Relaxed structures: Cu2InGaO4

In Cu2InGaO4, one Ga atom in 4 was replaced by Si or Ge. All runs used one cell of 32 atoms, in which the atoms and the lattice relaxed.

Si substituting for Ga in Cu2InGaO4 (P-3m1), 1 in 4, relaxed in r2SCAN (VASP):
{"group": "P-3m1", "cell": {"a": 6.257, "c": 11.614}, "sites": [["Cu", "2d", "1/3", "2/3", 0.2609], ["Cu", "6i", 0.1525, 0.305, 0.7418], ["Ga", "3f", 0, 0.5, 0.5], ["In", "1a", 0, 0, 0], ["In", "3e", 0, 0.5, 0], ["O", "2d", "1/3", "2/3", 0.1012], ["O", "2d", "1/3", "2/3", 0.4247], ["O", "6i", 0.1483, 0.2967, 0.581], ["O", "6i", 0.1666, 0.3332, 0.9], ["Si", "1b", 0, 0, 0.5]]}

Si substituting for Ga in Cu2InGaO4 (P-3m1), 1 in 4, relaxed in PBEsol (VASP):
{"group": "P-3m1", "cell": {"a": 6.257, "c": 11.573}, "sites": [["Cu", "2d", "1/3", "2/3", 0.2611], ["Cu", "6i", 0.1519, 0.3039, 0.7417], ["Ga", "3f", 0, 0.5, 0.5], ["In", "1a", 0, 0, 0], ["In", "3e", 0, 0.5, 0], ["O", "2d", "1/3", "2/3", 0.1019], ["O", "2d", "1/3", "2/3", 0.4239], ["O", "6i", 0.1487, 0.2974, 0.5814], ["O", "6i", 0.1666, 0.3332, 0.8994], ["Si", "1b", 0, 0, 0.5]]}

Ge substituting for Ga in Cu2InGaO4 (P-3m1), 1 in 4, relaxed in r2SCAN (VASP):
{"group": "P-3m1", "cell": {"a": 6.302, "c": 11.625}, "sites": [["Cu", "2d", "1/3", "2/3", 0.2589], ["Cu", "6i", 0.1658, 0.3316, 0.7426], ["Ga", "3f", 0, 0.5, 0.5], ["Ge", "1b", 0, 0, 0.5], ["In", "1a", 0, 0, 0], ["In", "3e", 0, 0.5, 0], ["O", "2d", "1/3", "2/3", 0.0998], ["O", "2d", "1/3", "2/3", 0.4199], ["O", "6i", 0.1626, 0.3251, 0.5825], ["O", "6i", 0.1667, 0.3335, 0.9011]]}

Ge substituting for Ga in Cu2InGaO4 (P-3m1), 1 in 4, relaxed in PBEsol (VASP):
{"group": "P-3m1", "cell": {"a": 6.305, "c": 11.578}, "sites": [["Cu", "2d", "1/3", "2/3", 0.259], ["Cu", "6i", 0.1659, 0.3319, 0.7427], ["Ga", "3f", 0, 0.5, 0.5], ["Ge", "1b", 0, 0, 0.5], ["In", "1a", 0, 0, 0], ["In", "3e", 0, 0.5, 0], ["O", "2d", "1/3", "2/3", 0.1003], ["O", "2d", "1/3", "2/3", 0.4194], ["O", "6i", 0.1631, 0.3262, 0.5831], ["O", "6i", 0.1668, 0.3335, 0.9007]]}
